Relaxed structures: RuCoNi2Al4

Biaxial strain was applied to RuCoNi2Al4 in the (0001) plane. Positive strain is tensile. Indices refer to the conventional cell of the ordered crystal (R-3m). On the cubic axes of the simpler crystal in which Ru and Co aren't told apart, (0001) is of the type {111}. The atoms and the rest of the lattice relaxed, so that the only stress is the imposed one.

RuCoNi2Al4 (R-3m), -1.6% biaxial strain in the (0001) plane, spin-polarized, relaxed in PBE (VASP):
{"group": "R-3m", "cell": {"a": 4.055, "c": 20.449}, "sites": [["Al", "6c", 0, 0, 0.1221], ["Al", "6c", 0, 0, 0.3732], ["Co", "3a", 0, 0, 0], ["Ni", "6c", 0, 0, 0.2505], ["Ru", "3b", 0, 0, 0.5]]}

RuCoNi2Al4 (R-3m), -0.8% biaxial strain in the (0001) plane, spin-polarized, relaxed in PBE (VASP):
{"group": "R-3m", "cell": {"a": 4.088, "c": 20.348}, "sites": [["Al", "6c", 0, 0, 0.1224], ["Al", "6c", 0, 0, 0.3731], ["Co", "3a", 0, 0, 0], ["Ni", "6c", 0, 0, 0.2503], ["Ru", "3b", 0, 0, 0.5]]}

RuCoNi2Al4 (R-3m), +0.8% biaxial strain in the (0001) plane, spin-polarized, relaxed in PBE (VASP):
{"group": "R-3m", "cell": {"a": 4.154, "c": 20.171}, "sites": [["Al", "6c", 0, 0, 0.123], ["Al", "6c", 0, 0, 0.3731], ["Co", "3a", 0, 0, 0], ["Ni", "6c", 0, 0, 0.25], ["Ru", "3b", 0, 0, 0.5]]}

RuCoNi2Al4 (R-3m), +1.6% biaxial strain in the (0001) plane, spin-polarized, relaxed in PBE (VASP):
{"group": "R-3m", "cell": {"a": 4.187, "c": 20.094}, "sites": [["Al", "6c", 0, 0, 0.1232], ["Al", "6c", 0, 0, 0.373], ["Co", "3a", 0, 0, 0], ["Ni", "6c", 0, 0, 0.2499], ["Ru", "3b", 0, 0, 0.5]]}

RuCoNi2Al4 (R-3m), +1.6% biaxial strain in the (0001) plane, other dimensions held, spin-polarized, relaxed in PBE (VASP):
{"group": "R-3m", "cell": {"a": 4.187, "c": 20.256}, "sites": [["Al", "6c", 0, 0, 0.1232], ["Al", "6c", 0, 0, 0.3731], ["Co", "3a", 0, 0, 0], ["Ni", "6c", 0, 0, 0.25], ["Ru", "3b", 0, 0, 0.5]]}
